Relaxed structures: Ga5AlPAs5

One point defect at a time was put into Ga5AlPAs5: As vacancy (site 3 of 5); As vacancy (site 4 of 5). The perfect cell has 36 atoms. Its lattice was held, and the atoms relaxed.

Ga5AlPAs5 (Cm), relaxed in r2SCAN:
{"group": "Cm", "cell": {"a": 17.352, "b": 3.985, "c": 7.969, "beta": 103.27}, "sites": [["Al", "2a", 0.3289, 0, 0.6648], ["As", "2a", 0.0838, 0, 0.2939], ["As", "2a", 0.0847, 0, 0.7904], ["As", "2a", 0.2501, 0.5, 0.125], ["As", "2a", 0.4151, 0, 0.4602], ["As", "2a", 0.4163, 0, 0.9555], ["Ga", "2a", 0.001, 0, 0.9996], ["Ga", "2a", 0.1683, 0.5, 0.3397], ["Ga", "2a", 0.1687, 0.5, 0.8287], ["Ga", "2a", 0.334, 0, 0.1666], ["Ga", "2a", 0.4991, 0.5, 0.5006], ["P", "2a", 0.25, 0.5, 0.625]]}

Ga5AlPAs5 (Cm), relaxed in PBEsol:
{"group": "Cm", "cell": {"a": 17.323, "b": 3.98, "c": 7.958, "beta": 103.28}, "sites": [["Al", "2a", 0.3287, 0, 0.6648], ["As", "2a", 0.0839, 0, 0.2939], ["As", "2a", 0.0848, 0, 0.7905], ["As", "2a", 0.2501, 0.5, 0.125], ["As", "2a", 0.4151, 0, 0.4602], ["As", "2a", 0.4164, 0, 0.9555], ["Ga", "2a", 0.001, 0, 0.9996], ["Ga", "2a", 0.1683, 0.5, 0.3398], ["Ga", "2a", 0.1688, 0.5, 0.8286], ["Ga", "2a", 0.334, 0, 0.1665], ["Ga", "2a", 0.4991, 0.5, 0.5006], ["P", "2a", 0.2499, 0.5, 0.6249]]}

A neutral As vacancy (site 3 of 5) in Ga5AlPAs5 (Cm), 36-atom cell, relaxed in r2SCAN:
35
Lattice="-1.8281 3.9849 7.7564 -6.8478 1.9924 -7.7546 -8.6759 -5.9773 0.0018" pbc="T T T"
Ga -6.949 1.958 -7.397
As -11.568 -2.028 -6.701
Ga -10.102 -0.066 -6.419
Ga -13.454 -2.16 -4.995
Ga -7.34 2.135 -4.463
As -9.047 0.142 -4.235
Ga -7.802 -1.924 -3.879
P -12.312 -1.955 -2.877
Al -11.023 -3.947 -2.578
Al -10.965 0.042 -2.643
As -6.789 2.008 -1.88
As -6.835 -1.988 -1.619
As -15.616 -0.004 -1.453
Ga -14.148 -1.973 -1.35
Ga -5.463 0.019 -1.336
As -10.055 -3.982 -0.302
As -10.052 0.018 -0.35
As -10.101 3.946 -0.309
Ga -8.616 2.002 -0.162
Ga -8.677 -1.978 0.038
As -13.24 -1.946 0.942
As -4.569 0.002 0.964
Ga -11.874 0.067 1.304
Ga -3.2 2.016 1.314
As -7.787 1.979 2.209
As -7.797 -2.005 2.349
Ga -6.367 -0.027 2.643
Ga -6.184 3.707 2.682
As -2.237 1.965 3.546
As -10.998 0.049 3.583
Ga -9.658 -1.956 3.971
P -5.503 -0.003 4.871
P -5.439 3.977 4.88
Al -4.125 1.942 5.149
Ga -7.309 -0.028 6.471

A neutral As vacancy (site 3 of 5) in Ga5AlPAs5 (Cm), 36-atom cell, relaxed in PBEsol:
35
Lattice="-1.8256 3.9803 7.7461 -6.8356 1.9902 -7.7436 -8.6613 -5.9705 0.0025" pbc="T T T"
Ga -6.922 1.954 -7.368
As -11.559 -2.024 -6.682
Ga -10.085 -0.067 -6.4
Ga -13.453 -2.188 -4.99
Ga -7.284 2.128 -4.48
As -9.014 0.164 -4.224
Ga -7.793 -1.919 -3.877
P -12.295 -1.955 -2.883
Al -11.01 -3.946 -2.569
Al -10.947 0.042 -2.648
As -6.777 2.004 -1.898
As -6.823 -1.987 -1.617
Ga -14.122 -1.972 -1.351
As -15.594 -0.005 -1.441
Ga -5.451 0.019 -1.334
As -10.037 0.016 -0.352
As -10.032 -3.982 -0.292
As -10.082 3.947 -0.302
Ga -8.601 2 -0.174
Ga -8.66 -1.975 0.043
As -13.221 -1.941 0.94
As -4.559 0.003 0.965
Ga -11.857 0.071 1.3
Ga -3.197 2.018 1.324
As -7.781 1.974 2.198
As -7.781 -2.01 2.355
Ga -6.354 -0.023 2.642
Ga -6.208 3.741 2.673
As -2.216 1.944 3.548
As -10.983 0.049 3.578
Ga -9.647 -1.956 3.972
P -5.498 -0.003 4.869
P -5.433 3.971 4.872
Al -4.118 1.94 5.138
Ga -7.296 -0.029 6.465

A neutral As vacancy (site 4 of 5) in Ga5AlPAs5 (Cm), 36-atom cell, relaxed in r2SCAN:
35
Lattice="-1.8281 3.9849 7.7564 -6.8478 1.9924 -7.7546 -8.6759 -5.9773 0.0018" pbc="T T T"
Ga -6.852 2.004 -7.643
As -11.413 -1.977 -6.768
Ga -9.977 -0.005 -6.425
As -6.044 1.996 -5.265
Ga -13.252 -2.026 -5.113
As -9.124 0.067 -4.123
Ga -7.761 2.05 -3.269
P -12.362 -2.007 -2.913
Al -11.021 -3.952 -2.604
Al -11.065 -0.03 -2.62
As -6.843 -1.987 -1.699
As -15.506 -0.028 -1.546
Ga -14.23 -2.171 -1.394
Ga -5.279 -0.19 -1.303
As -10.05 0.009 -0.389
Ga -8.554 1.997 -0.439
As -10.033 3.996 -0.361
As -10.043 -3.977 -0.335
Ga -8.668 -1.973 -0.011
As -13.268 -2.004 0.925
As -4.541 0.021 0.992
Ga -11.862 0.004 1.263
Ga -3.154 2.022 1.331
As -7.756 2.004 2.04
As -7.767 -1.994 2.287
Ga -6.417 0.025 2.611
Ga -6.423 4.002 2.58
As -10.985 0.016 3.55
As -2.283 1.991 3.638
Ga -9.59 2.025 3.737
Ga -9.612 -1.969 3.935
P -5.486 0.014 4.823
P -5.482 4.019 4.792
Al -4.196 2.023 5.156
Ga -7.243 -0.012 6.433

A neutral As vacancy (site 4 of 5) in Ga5AlPAs5 (Cm), 36-atom cell, relaxed in PBEsol:
35
Lattice="-1.8256 3.9803 7.7461 -6.8356 1.9902 -7.7436 -8.6613 -5.9705 0.0025" pbc="T T T"
Ga -6.843 1.998 -7.631
As -11.394 -1.976 -6.754
Ga -9.96 -0.002 -6.424
As -6.043 1.99 -5.252
Ga -13.235 -2.026 -5.103
As -9.106 0.068 -4.118
Ga -7.734 2.029 -3.254
P -3.662 0.036 -2.956
P -12.353 -2.012 -2.902
Al -11.008 -3.956 -2.603
Al -11.051 -0.032 -2.613
As -6.825 -1.976 -1.702
As -15.476 -0.036 -1.536
Ga -14.204 -2.179 -1.372
Ga -5.35 -0.074 -1.325
As -10.015 0.019 -0.391
Ga -8.495 1.994 -0.445
As -10.003 3.978 -0.36
As -10.028 -3.975 -0.334
Ga -8.649 -1.975 -0.021
As -13.236 -2.008 0.933
As -4.54 0.018 0.974
Ga -11.833 0.006 1.255
Ga -3.146 2.003 1.339
As -7.738 2.001 2.032
As -7.753 -1.992 2.282
Ga -6.398 0.024 2.607
Ga -6.408 3.998 2.584
As -10.964 0.01 3.543
As -2.274 1.975 3.644
Ga -9.573 2.019 3.731
Ga -9.594 -1.975 3.932
P -5.479 0.011 4.816
Al -4.201 2.023 5.156
Ga -7.227 -0.004 6.424
